Relaxed structures: Au7In6Sn2

In Au7In6Sn2, one Sn atom in 4 (10-fold site) was replaced by Ge or Sb. All runs used one cell of 30 atoms, in which the atoms and the lattice relaxed.

Au7In6Sn2 (R3), relaxed in HSE06 (doubtful: it relaxed to a cell whose proportions differ from the given one's by over 8%):
{"group": "R3", "cell": {"a": 7.996, "c": 18.942}, "sites": [["Au", "3a", 0, 0, 0.0611], ["Au", "9b", 0.0026, 0.66, 0.9358], ["Au", "9b", 0.009, 0.337, 0.6632], ["In", "3a", 0, 0, 0.2183], ["In", "3a", 0, 0, 0.5539], ["In", "3a", 0, 0, 0.9044], ["In", "9b", 0.0163, 0.6672, 0.7853], ["Sn", "3a", 0, 0, 0.3847], ["Sn", "3a", 0, 0, 0.725]]}

Ge substituting for Sn (10-fold site) in Au7In6Sn2 (R3), 1 in 4, relaxed in r2SCAN:
30
Lattice="-7.8864 0 0 3.9432 -6.8298 0 3.9432 -2.2766 12.7819" pbc="T T T"
Au -1.327 -6.594 0.088
Au 2.431 -4.682 0.088
Au -1.104 -2.383 0.088
Sn -3.943 -2.277 0.677
Au 3.943 -6.83 1.277
Ge 0 -4.553 1.471
In 1.411 -6.785 2.241
In -2.639 -4.659 2.241
In 1.227 -2.215 2.241
In -3.943 -2.277 3.785
In 3.943 -6.83 4.412
In 0 -4.553 4.539
Au 1.233 -6.991 5.073
Au -2.727 -4.402 5.073
Au 1.495 -2.267 5.073
Au -1.425 -6.67 6.248
Au 2.546 -4.729 6.248
Au -1.121 -2.26 6.248
Sn -3.943 -2.277 7.033
Au 0 -4.553 7.553
Sn 3.943 -6.83 7.747
In 1.131 -6.89 8.69
In -2.59 -4.364 8.69
In 1.458 -2.405 8.69
In 0 -4.553 10.343
In 3.943 -6.83 10.956
In -3.943 -2.277 11.039
Au 1.22 -6.697 11.567
Au -2.466 -4.538 11.567
Au 1.246 -2.425 11.567

Ge substituting for Sn (10-fold site) in Au7In6Sn2 (R3), 1 in 4, relaxed in PBEsol:
30
Lattice="-7.8441 0 0 3.922 -6.7932 0 3.922 -2.2644 12.556" pbc="T T T"
Au -1.31 -6.586 0.077
Au 2.436 -4.635 0.077
Au -1.126 -2.366 0.077
Sn -3.922 -2.264 0.714
Au 3.922 -6.793 1.181
Ge 0 -4.529 1.279
In 1.412 -6.727 2.215
In -2.609 -4.653 2.215
In 1.197 -2.207 2.215
In -3.922 -2.264 3.775
In 3.922 -6.793 4.283
In 0 -4.529 4.411
Au 1.238 -6.935 5.042
Au -2.703 -4.398 5.042
Au 1.465 -2.254 5.042
Au -1.399 -6.655 6.164
Au 2.541 -4.677 6.164
Au -1.142 -2.254 6.164
Sn -3.922 -2.264 6.944
Au 0 -4.529 7.396
Sn 3.922 -6.793 7.536
In 1.137 -6.824 8.539
In -2.556 -4.366 8.539
In 1.419 -2.396 8.539
In 0 -4.529 10.198
In 3.922 -6.793 10.693
In -3.922 -2.264 10.724
Au 1.202 -6.682 11.421
Au -2.466 -4.493 11.421
Au 1.264 -2.411 11.421

Ge substituting for Sn (10-fold site) in Au7In6Sn2 (R3), 1 in 4, relaxed in HSE06:
30
Lattice="-7.9816 0 0 3.9908 -6.9123 0 3.9908 -2.3041 12.4373" pbc="T T T"
Au -1.289 -6.674 0.109
Au 2.433 -4.692 0.109
Au -1.145 -2.459 0.109
Sn -3.991 -2.304 0.678
Au 3.991 -6.912 1.056
Ge 0 -4.608 1.523
In 1.49 -6.866 2.144
In -2.7 -4.77 2.144
In 1.21 -2.189 2.144
In -3.991 -2.304 3.718
In 3.991 -6.912 4.328
In 0 -4.608 4.394
Au 1.249 -7.064 4.976
Au -2.751 -4.462 4.976
Au 1.502 -2.299 4.976
Au -1.441 -6.771 6.097
Au 2.593 -4.775 6.097
Au -1.153 -2.279 6.097
Sn -3.991 -2.304 6.87
Au 0 -4.608 7.287
Sn 3.991 -6.912 7.6
In 1.161 -6.923 8.41
In -2.586 -4.457 8.41
In 1.424 -2.445 8.41
In 0 -4.608 10.083
In -3.991 -2.304 10.502
In 3.991 -6.912 10.733
Au 1.192 -6.824 11.307
Au -2.515 -4.533 11.307
Au 1.323 -2.468 11.307

Sb substituting for Sn (10-fold site) in Au7In6Sn2 (R3), 1 in 4, relaxed in r2SCAN:
30
Lattice="-7.886 0 0 3.943 -6.8295 0 3.943 -2.2765 13.0061" pbc="T T T"
Au 3.943 -6.829 0.804
Sn -3.943 -2.276 0.792
Sb 0 -4.553 1.721
In 1.707 -6.885 2.366
In -2.873 -4.866 2.366
In 1.166 -1.909 2.366
In -3.943 -2.276 3.818
In 3.943 -6.829 4.792
In 0 -4.553 4.8
Au 1.208 -7.029 5.186
Au -2.748 -4.361 5.186
Au 1.54 -2.269 5.186
Au -1.416 -6.636 6.442
Au 2.512 -4.738 6.442
Au -1.096 -2.285 6.442
Sn -3.943 -2.276 7.09
Au 0 -4.553 7.807
Sn 3.943 -6.829 7.983
In 1.117 -6.88 8.825
In -2.574 -4.357 8.825
In 1.457 -2.422 8.825
In 0 -4.553 10.633
In -3.943 -2.276 10.832
In 3.943 -6.829 11.197
Au 1.217 -6.802 11.716
Au -2.556 -4.482 11.716
Au 1.34 -2.374 11.716
Au 2.699 -8.983 12.908
Au 6.43 -6.83 12.908
Au 2.7 -4.675 12.908

Sb substituting for Sn (10-fold site) in Au7In6Sn2 (R3), 1 in 4, relaxed in PBEsol:
30
Lattice="-7.8375 0 0 3.9187 -6.7875 0 3.9187 -2.2625 12.78" pbc="T T T"
Au 3.919 -6.787 0.64
Sn -3.919 -2.262 0.805
Sb 0 -4.525 1.575
In 1.744 -6.843 2.312
In -2.879 -4.877 2.312
In 1.135 -1.856 2.312
In -3.919 -2.262 3.782
In 3.919 -6.787 4.657
In 0 -4.525 4.657
Au 1.201 -6.97 5.141
Au -2.718 -4.343 5.141
Au 1.517 -2.262 5.141
Au -1.408 -6.614 6.336
Au 2.513 -4.7 6.336
Au -1.105 -2.261 6.336
Sn -3.919 -2.262 6.974
Au 0 -4.525 7.63
Sn 3.919 -6.787 7.79
In 1.121 -6.805 8.679
In -2.535 -4.355 8.679
In 1.415 -2.414 8.679
In 0 -4.525 10.484
In -3.919 -2.262 10.526
In 3.919 -6.787 10.952
Au 1.177 -6.79 11.584
Au -2.55 -4.412 11.584
Au 1.373 -2.373 11.584
Au 2.727 -8.904 12.747
Au 6.348 -6.761 12.747
Au 2.681 -4.697 12.747

Sb substituting for Sn (10-fold site) in Au7In6Sn2 (R3), 1 in 4, relaxed in HSE06:
30
Lattice="-7.9553 0 0 3.9776 -6.8895 0 3.9776 -2.2965 12.7677" pbc="T T T"
Au 3.978 -6.889 0.665
Sn -3.978 -2.296 0.765
Sb 0 -4.593 1.706
In 1.751 -6.944 2.276
In -2.911 -4.934 2.276
In 1.161 -1.901 2.276
In -3.978 -2.296 3.767
In 3.978 -6.889 4.697
In 0 -4.593 4.704
Au 1.229 -7.081 5.117
Au -2.769 -4.413 5.117
Au 1.54 -2.285 5.117
Au -1.425 -6.712 6.326
Au 2.548 -4.767 6.326
Au -1.123 -2.299 6.326
Sn -3.978 -2.296 6.957
Au 0 -4.593 7.621
Sn 3.978 -6.889 7.854
In 1.142 -6.908 8.638
In -2.576 -4.425 8.638
In 1.433 -2.446 8.638
In 0 -4.593 10.45
In -3.978 -2.296 10.53
In 3.978 -6.889 11.016
Au 1.201 -6.886 11.558
Au -2.586 -4.486 11.558
Au 1.386 -2.406 11.558
Au 2.76 -9.041 12.73
Au 6.449 -6.869 12.73
Au 2.724 -4.759 12.73
